Crystal record: Mo2Nb2CN (P3m1)

Mo2Nb2CN was derived from Ta2Nb2CN (P3m1; itself made from Ta2N by substitution) by replacing Ta by Ti, then replacing Ti by Mo.

The geometry is from r2SCAN (VASP, 520 eV cutoff) under symmetry constraints. Single-point runs followed with the hybrid HSE06 (VASP) and RPA@r2SCAN (VASP). Values from the machine-learned potential MACE-MPA-0 follow a separate relaxation.

Computing times, on virtual CPUs of a shared Intel Xeon server
Method | k-points | One run
r2SCAN (VASP) | 15×15×4 | not given
r2SCAN (GPAW) | 15×15×4 | 5.1 min on 8 CPUs
OFR2 (VASP) | 15×15×4 | not given
HSE06 (VASP) | 12×12×4 | not given
RPA@r2SCAN (VASP) | n/a | not given
MACE-MPA-0 | n/a | under 1 s on 1 CPU
One run is the wall time to compute the 6-atom cell from scratch, at fixed geometry with those k-points, plus any analysis of its bands, orbitals and charges, which differs between methods. HSE06 (VASP) takes its exact exchange from every second k-point along each axis. The RPA's time for a cell covers about twenty starts of its program, on the primitive cell and several k-meshes, which count as one run.

The formation energy's elemental references include diamond-cubic C. The RPA's numerical error is about 5 meV per atom in a crystal with a clear gap and 15 in one without, or at times three times that, so it doesn't resolve smaller differences. HSE06 tends to make a metal's bands too wide and its moments too large, so a GGA is often nearer to measurement. The density of states is a broadened average over interpolated bands, and can be 20% or more from the value at the Fermi level itself.

The crystal is trigonal (P3m1). Its primitive cell in POSCAR format:
Mo2Nb2CN
1.0
3.1032 0 0
-1.5516 2.6875 0
0 0 9.4693
C N Nb Mo
1 1 2 2
Direct
0 0 0.5082
0 0 0.9939
0.6667 0.3333 0.3783
0.3333 0.6667 0.1174
0.6667 0.3333 0.8723
0.3333 0.6667 0.6299

At 0 K, MACE-MPA-0 finds no imaginary vibration in a supercell of 24 atoms.

Property | Method and value
Formation energy (eV/atom) | r2SCAN gives −0.456, RPA@r2SCAN gives −0.399, MACE-MPA-0 gives −0.385
Volume per atom (Å³) | r2SCAN gives 13.16, MACE-MPA-0 gives 13.15
Bulk modulus (GPa) | MACE-MPA-0 gives 272
Density of states at E_F (states/eV per atom) | r2SCAN gives 0.50, HSE06 gives 0.40

It has no band gap in r2SCAN, and the states at the Fermi level are mainly Mo d and Nb d. It has none in HSE06 either.